Relaxed structures: HfZrTiTe6

In HfZrTiTe6, every Ti atom was replaced by Nb, Mo or Sn. Each began in the structure of HfZrTiTe6, and the atoms and the lattice relaxed within its symmetry.

HfZrTiTe6 (P3m1), relaxed in optPBE-vdW (VASP):
{"group": "P3m1", "cell": {"a": 3.947, "c": 20.414}, "sites": [["Hf", "1a", 0, 0, 0.9973], ["Te", "1b", "1/3", "2/3", 0.0851], ["Te", "1b", "1/3", "2/3", 0.4256], ["Te", "1b", "1/3", "2/3", 0.7478], ["Te", "1c", "2/3", "1/3", 0.247], ["Te", "1c", "2/3", "1/3", 0.585], ["Te", "1c", "2/3", "1/3", 0.9095], ["Ti", "1a", 0, 0, 0.6664], ["Zr", "1a", 0, 0, 0.3363]]}

HfZrTiTe6 (P3m1), relaxed in LDA (GPAW):
{"group": "P3m1", "cell": {"a": 3.771, "c": 19.24}, "sites": [["Hf", "1a", 0, 0, 0.9971], ["Te", "1b", "1/3", "2/3", 0.0907], ["Te", "1b", "1/3", "2/3", 0.4316], ["Te", "1b", "1/3", "2/3", 0.7526], ["Te", "1c", "2/3", "1/3", 0.2412], ["Te", "1c", "2/3", "1/3", 0.5804], ["Te", "1c", "2/3", "1/3", 0.9035], ["Ti", "1a", 0, 0, 0.6665], ["Zr", "1a", 0, 0, 0.3364]]}

HfZrTiTe6 (P3m1), relaxed in optB88-vdW (CP2K):
{"group": "P3m1", "cell": {"a": 3.955, "c": 20.345}, "sites": [["Hf", "1a", 0, 0, 0.997], ["Te", "1b", "1/3", "2/3", 0.0846], ["Te", "1b", "1/3", "2/3", 0.425], ["Te", "1b", "1/3", "2/3", 0.7485], ["Te", "1c", "2/3", "1/3", 0.2469], ["Te", "1c", "2/3", "1/3", 0.5855], ["Te", "1c", "2/3", "1/3", 0.9096], ["Ti", "1a", 0, 0, 0.667], ["Zr", "1a", 0, 0, 0.336]]}

HfZrNbTe6 (P3m1), relaxed in optPBE-vdW (VASP):
{"group": "P3m1", "cell": {"a": 3.905, "c": 20.794}, "sites": [["Hf", "1a", 0, 0, 0.9987], ["Nb", "1a", 0, 0, 0.6663], ["Te", "1b", "1/3", "2/3", 0.0858], ["Te", "1b", "1/3", "2/3", 0.4237], ["Te", "1b", "1/3", "2/3", 0.7512], ["Te", "1c", "2/3", "1/3", 0.2462], ["Te", "1c", "2/3", "1/3", 0.5816], ["Te", "1c", "2/3", "1/3", 0.9115], ["Zr", "1a", 0, 0, 0.3349]]}

HfZrMoTe6 (P3m1), unstable to distortion according to a learned potential, relaxed in optPBE-vdW (VASP):
{"group": "P3m1", "cell": {"a": 3.869, "c": 20.674}, "sites": [["Hf", "1a", 0, 0, 0.9968], ["Mo", "1a", 0, 0, 0.6664], ["Te", "1b", "1/3", "2/3", 0.0852], ["Te", "1b", "1/3", "2/3", 0.4271], ["Te", "1b", "1/3", "2/3", 0.7485], ["Te", "1c", "2/3", "1/3", 0.2467], ["Te", "1c", "2/3", "1/3", 0.5842], ["Te", "1c", "2/3", "1/3", 0.9082], ["Zr", "1a", 0, 0, 0.3369]]}

HfZrSnTe6 (P3m1), relaxed in optPBE-vdW (VASP):
{"group": "P3m1", "cell": {"a": 4.06, "c": 20.836}, "sites": [["Hf", "1a", 0, 0, 0.002], ["Sn", "1a", 0, 0, 0.6661], ["Te", "1b", "1/3", "2/3", 0.0858], ["Te", "1b", "1/3", "2/3", 0.417], ["Te", "1b", "1/3", "2/3", 0.7542], ["Te", "1c", "2/3", "1/3", 0.2467], ["Te", "1c", "2/3", "1/3", 0.578], ["Te", "1c", "2/3", "1/3", 0.9183], ["Zr", "1a", 0, 0, 0.3319]]}

HfZrSnTe6 (P3m1), relaxed in optB88-vdW (CP2K):
{"group": "P3m1", "cell": {"a": 4.073, "c": 20.637}, "sites": [["Hf", "1a", 0, 0, 0.0028], ["Sn", "1a", 0, 0, 0.6662], ["Te", "1b", "1/3", "2/3", 0.0867], ["Te", "1b", "1/3", "2/3", 0.4164], ["Te", "1b", "1/3", "2/3", 0.7554], ["Te", "1c", "2/3", "1/3", 0.2457], ["Te", "1c", "2/3", "1/3", 0.577], ["Te", "1c", "2/3", "1/3", 0.9187], ["Zr", "1a", 0, 0, 0.3311]]}
